Relaxed structures: NdCoSi3

Films of NdCoSi3 with (100) faces were cut to different thicknesses. Each has the bulk's composition, and bare surfaces. The in-plane lattice was held at the bulk's, and all atoms relaxed.

The (100) surface of NdCoSi3 (I4mm), 6.1 Å film, spin-polarized, relaxed in PBEsol:
15
Lattice="9.5413 0 0 0 4.043 0 0 0 17.0436" pbc="T T F"
Si 0.829 2.021 6.445
Si 2.298 0 6.475
Si 7.101 0 6.545
Nd 4.717 2.021 6.542
Co 8.089 2.021 6.599
Co 3.273 0 8.522
Si 5.485 0 8.522
Nd 9.516 0 8.522
Si 2.272 2.021 8.522
Si 7.05 2.021 8.522
Co 8.089 2.021 10.444
Si 7.101 0 10.498
Nd 4.717 2.021 10.501
Si 2.298 0 10.568
Si 0.829 2.021 10.599

The (100) surface of NdCoSi3 (I4mm), 8.1 Å film, spin-polarized, relaxed in PBEsol:
20
Lattice="9.5413 0 0 0 4.043 0 0 0 19.0654" pbc="T T F"
Si 0.835 2.021 6.438
Si 2.292 0 6.487
Si 7.102 0 6.55
Nd 4.724 2.021 6.541
Co 8.105 2.021 6.613
Co 3.269 0 8.54
Si 5.473 0 8.509
Nd 9.535 0 8.511
Si 2.296 2.021 8.532
Si 7.069 2.021 8.53
Si 2.298 0 10.535
Si 7.067 0 10.533
Co 8.039 2.021 10.526
Si 0.702 2.021 10.557
Nd 4.764 2.021 10.555
Co 3.334 0 12.453
Nd 9.494 0 12.524
Si 2.331 2.021 12.515
Si 5.606 0 12.628
Si 7.063 2.021 12.579
